Relaxed structures: InGaPAs

In InGaPAs, one P atom in 8 (next to 4 In) was replaced by Ge, Se or Sb. All runs used one cell of 32 atoms, in which the atoms and the lattice relaxed.

InGaPAs (P-4m2), relaxed in r2SCAN:
{"group": "P-4m2", "cell": {"a": 4.079, "c": 11.629}, "sites": [["As", "2f", 0.5, 0.5, 0.2697], ["Ga", "2g", 0, 0.5, 0.6117], ["In", "2g", 0, 0.5, 0.1302], ["P", "1a", 0, 0, 0], ["P", "1d", 0, 0, 0.5]]}

Ge substituting for P (next to 4 In) in InGaPAs (P-4m2), 1 in 8, spin-polarized, relaxed in r2SCAN:
{"group": "I-4m2", "cell": {"a": 8.134, "c": 23.546}, "sites": [["As", "16j", 0.2473, 0.2476, 0.3643], ["Ga", "8i", 0, 0.2473, 0.3043], ["Ga", "8i", 0, 0.2516, 0.8065], ["Ge", "2a", 0, 0, 0], ["In", "8i", 0, 0.2503, 0.5647], ["In", "8i", 0, 0.2511, 0.0673], ["P", "2b", 0, 0, 0.5], ["P", "2c", 0, 0.5, 0.25], ["P", "2d", 0, 0.5, 0.75], ["P", "4e", 0, 0, 0.2479], ["P", "4f", 0, 0.5, 0.0003]]}

Ge substituting for P (next to 4 In) in InGaPAs (P-4m2), 1 in 8, spin-polarized, relaxed in PBEsol:
{"group": "I-4m2", "cell": {"a": 8.112, "c": 23.449}, "sites": [["As", "16j", 0.2471, 0.2475, 0.3644], ["Ga", "8i", 0, 0.247, 0.3041], ["Ga", "8i", 0, 0.2517, 0.8066], ["Ge", "2a", 0, 0, 0], ["In", "8i", 0, 0.2504, 0.5644], ["In", "8i", 0, 0.2515, 0.0672], ["P", "2b", 0, 0, 0.5], ["P", "2c", 0, 0.5, 0.25], ["P", "2d", 0, 0.5, 0.75], ["P", "4e", 0, 0, 0.2477], ["P", "4f", 0, 0.5, 0.0003]]}

Ge substituting for P (next to 4 In) in InGaPAs (P-4m2), 1 in 8, spin-polarized, relaxed in r2SCAN+D3(BJ)-ATM:
{"group": "I-4m2", "cell": {"a": 8.102, "c": 23.464}, "sites": [["As", "16j", 0.2473, 0.2475, 0.3642], ["Ga", "8i", 0, 0.2473, 0.3042], ["Ga", "8i", 0, 0.2516, 0.8065], ["Ge", "2a", 0, 0, 0], ["In", "8i", 0, 0.2503, 0.5647], ["In", "8i", 0, 0.2511, 0.0674], ["P", "2b", 0, 0, 0.5], ["P", "2c", 0, 0.5, 0.25], ["P", "2d", 0, 0.5, 0.75], ["P", "4e", 0, 0, 0.2479], ["P", "4f", 0, 0.5, 0.0003]]}

Se substituting for P (next to 4 In) in InGaPAs (P-4m2), 1 in 8, relaxed in r2SCAN:
{"group": "I-4m2", "cell": {"a": 8.218, "c": 23.335}, "sites": [["As", "16j", 0.2466, 0.2497, 0.6359], ["Ga", "8i", 0, 0.249, 0.3045], ["Ga", "8i", 0, 0.25, 0.8051], ["In", "8i", 0, 0.2481, 0.5651], ["In", "8i", 0, 0.2643, 0.0698], ["P", "2b", 0, 0, 0.5], ["P", "2c", 0, 0.5, 0.25], ["P", "2d", 0, 0.5, 0.75], ["P", "4e", 0, 0, 0.2494], ["P", "4f", 0, 0.5, 0.5008], ["Se", "2a", 0, 0, 0]]}

Se substituting for P (next to 4 In) in InGaPAs (P-4m2), 1 in 8, relaxed in PBEsol:
{"group": "I-4m2", "cell": {"a": 8.194, "c": 23.251}, "sites": [["As", "16j", 0.2465, 0.2498, 0.6358], ["Ga", "8i", 0, 0.2493, 0.3046], ["Ga", "8i", 0, 0.2498, 0.8051], ["In", "8i", 0, 0.248, 0.565], ["In", "8i", 0, 0.2643, 0.0695], ["P", "2b", 0, 0, 0.5], ["P", "2c", 0, 0.5, 0.25], ["P", "2d", 0, 0.5, 0.75], ["P", "4e", 0, 0, 0.2495], ["P", "4f", 0, 0.5, 0.501], ["Se", "2a", 0, 0, 0]]}

Se substituting for P (next to 4 In) in InGaPAs (P-4m2), 1 in 8, relaxed in r2SCAN+D3(BJ)-ATM:
{"group": "I-4m2", "cell": {"a": 8.188, "c": 23.238}, "sites": [["As", "16j", 0.2466, 0.2498, 0.636], ["Ga", "8i", 0, 0.2491, 0.3045], ["Ga", "8i", 0, 0.25, 0.805], ["In", "8i", 0, 0.2481, 0.5652], ["In", "8i", 0, 0.2642, 0.0698], ["P", "2b", 0, 0, 0.5], ["P", "2c", 0, 0.5, 0.25], ["P", "2d", 0, 0.5, 0.75], ["P", "4e", 0, 0, 0.2494], ["P", "4f", 0, 0.5, 0.5008], ["Se", "2a", 0, 0, 0]]}

Sb substituting for P (next to 4 In) in InGaPAs (P-4m2), 1 in 8, relaxed in r2SCAN:
{"group": "I-4m2", "cell": {"a": 8.215, "c": 23.41}, "sites": [["As", "16j", 0.245, 0.2467, 0.6363], ["Ga", "8i", 0, 0.2458, 0.3037], ["Ga", "8i", 0, 0.2516, 0.8065], ["In", "8i", 0, 0.2497, 0.5644], ["In", "8i", 0, 0.2653, 0.0706], ["P", "2b", 0, 0, 0.5], ["P", "2c", 0, 0.5, 0.25], ["P", "2d", 0, 0.5, 0.75], ["P", "4e", 0, 0, 0.2472], ["P", "4f", 0, 0.5, 0.0003], ["Sb", "2a", 0, 0, 0]]}

Sb substituting for P (next to 4 In) in InGaPAs (P-4m2), 1 in 8, relaxed in PBEsol:
{"group": "I-4m2", "cell": {"a": 8.194, "c": 23.299}, "sites": [["As", "16j", 0.2448, 0.2466, 0.6362], ["Ga", "8i", 0, 0.2457, 0.3036], ["Ga", "8i", 0, 0.2517, 0.8066], ["In", "8i", 0, 0.2497, 0.5642], ["In", "8i", 0, 0.2656, 0.0706], ["P", "2b", 0, 0, 0.5], ["P", "2c", 0, 0.5, 0.25], ["P", "2d", 0, 0.5, 0.75], ["P", "4e", 0, 0, 0.2471], ["P", "4f", 0, 0.5, 0.0003], ["Sb", "2a", 0, 0, 0]]}

Sb substituting for P (next to 4 In) in InGaPAs (P-4m2), 1 in 8, relaxed in r2SCAN+D3(BJ)-ATM:
{"group": "I-4m2", "cell": {"a": 8.183, "c": 23.324}, "sites": [["As", "16j", 0.2449, 0.2466, 0.6364], ["Ga", "8i", 0, 0.2458, 0.3036], ["Ga", "8i", 0, 0.2517, 0.8065], ["In", "8i", 0, 0.2497, 0.5645], ["In", "8i", 0, 0.2654, 0.0707], ["P", "2b", 0, 0, 0.5], ["P", "2c", 0, 0.5, 0.25], ["P", "2d", 0, 0.5, 0.75], ["P", "4e", 0, 0, 0.2471], ["P", "4f", 0, 0.5, 0.0003], ["Sb", "2a", 0, 0, 0]]}
